Ag3Pd5Ni2 (Pm)

Ag3Pd5Ni2 was built from Pd4Ni (R-3m) by replacing 37.5% of the Pd by Ag in an ordered pattern.

Method
Structure relaxed by PBEsol in a DFT program. Relaxed separately: the hybrid HSE06 and the machine-learned potential SevenNet-0.

Computing times, on virtual CPUs of a shared AMD EPYC server
Method | k-points | One run
PBEsol | 11×7×3 | 3.7 min on 1 CPU
HSE06 | 10×7×3 | 2.8 min on 16 CPUs
SevenNet-0 | n/a | under 1 s on 1 CPU
One run is the wall time to compute the 10-atom cell from scratch, at fixed geometry with those k-points, plus any analysis of its bands, orbitals and charges, which differs between methods.

HSE06 tends to make a metal's bands too wide and its moments too large, so a GGA is often nearer to measurement. The density of states is a broadened average over interpolated bands, and can be 20% or more from the value at the Fermi level itself. The spins were started parallel, and another order may lie lower.

Properties
Property | PBEsol | HSE06 | SevenNet-0
Formation energy (eV/atom) | 0.066 | n/a | 0.044
Spin moment per atom (μB) | 0.18 | 0.29 | n/a
Volume per atom (Å³) | 14.40 | n/a | 15.29
Bulk modulus (GPa) | n/a | n/a | 137
Density of states within 0.4 eV of E_F (states/eV per atom) | 1.12 | 0.37 | n/a

It has no band gap in PBEsol, and the states at the Fermi level are mainly Pd d and Ni d. It has none in HSE06 either.

Stability
At 0 K, PBEsol finds no imaginary vibration at the zone centre. In PBEsol it is unstable against its elements.

Structure
The crystal is monoclinic (Pm). Its primitive cell in POSCAR format:
Ag3Pd5Ni2
1.0
-1.3665 -2.3669 0
-4.1301 2.3845 0.0142
1.4052 -0.8113 -11.0555
Ni Pd Ag
2 5 3
Direct
0 0.9875 0.0002
0.5 0.5073 0.9979
0 0.8003 0.4005
0 0.2032 0.6037
0.5 0.7017 0.6058
0 0.604 0.8129
0 0.394 0.1803
0.5 0.303 0.3948
0.5 0.1039 0.8116
0.5 0.895 0.1922